Relaxed structures: Fe2PdNi

In Fe2PdNi, every Pd atom was replaced by Co or Pt. Each began in the structure of Fe2PdNi, and the atoms and the lattice relaxed within its symmetry.

Fe2CoNi (Pmm2), spin-polarized, unstable to distortion according to a learned potential, relaxed in PBEsol (Quantum ESPRESSO):
{"group": "Pmm2", "cell": {"a": 2.6, "b": 4.048, "c": 4.152}, "sites": [["Co", "1b", 0, 0.5, 0.3751], ["Fe", "1c", 0.5, 0, 0.4537], ["Fe", "1d", 0.5, 0.5, 0.8713], ["Ni", "1a", 0, 0, 0.9667]]}

Fe2PtNi (Pmm2), spin-polarized, relaxed in PBEsol (Quantum ESPRESSO):
{"group": "Pmm2", "cell": {"a": 2.605, "b": 4.177, "c": 4.478}, "sites": [["Fe", "1c", 0.5, 0, 0.5061], ["Fe", "1d", 0.5, 0.5, 0.8404], ["Ni", "1a", 0, 0, 0.9838], ["Pt", "1b", 0, 0.5, 0.3363]]}

Fe2PtNi (Pmm2), spin-polarized, relaxed in r2SCAN (GPAW):
{"group": "Pmm2", "cell": {"a": 2.649, "b": 4.308, "c": 4.517}, "sites": [["Fe", "1c", 0.5, 0, 0.4914], ["Fe", "1d", 0.5, 0.5, 0.8524], ["Ni", "1a", 0, 0, 0.9797], ["Pt", "1b", 0, 0.5, 0.3432]]}

Fe2CoNi (Pmm2), held on the lattice of Fe2PdNi, spin-polarized, relaxed in PBEsol (Quantum ESPRESSO):
{"group": "Pmm2", "cell": {"a": 2.582, "b": 4.171, "c": 4.487}, "sites": [["Co", "1b", 0, 0.5, 0.3635], ["Fe", "1c", 0.5, 0, 0.4616], ["Fe", "1d", 0.5, 0.5, 0.8597], ["Ni", "1a", 0, 0, 0.9819]]}
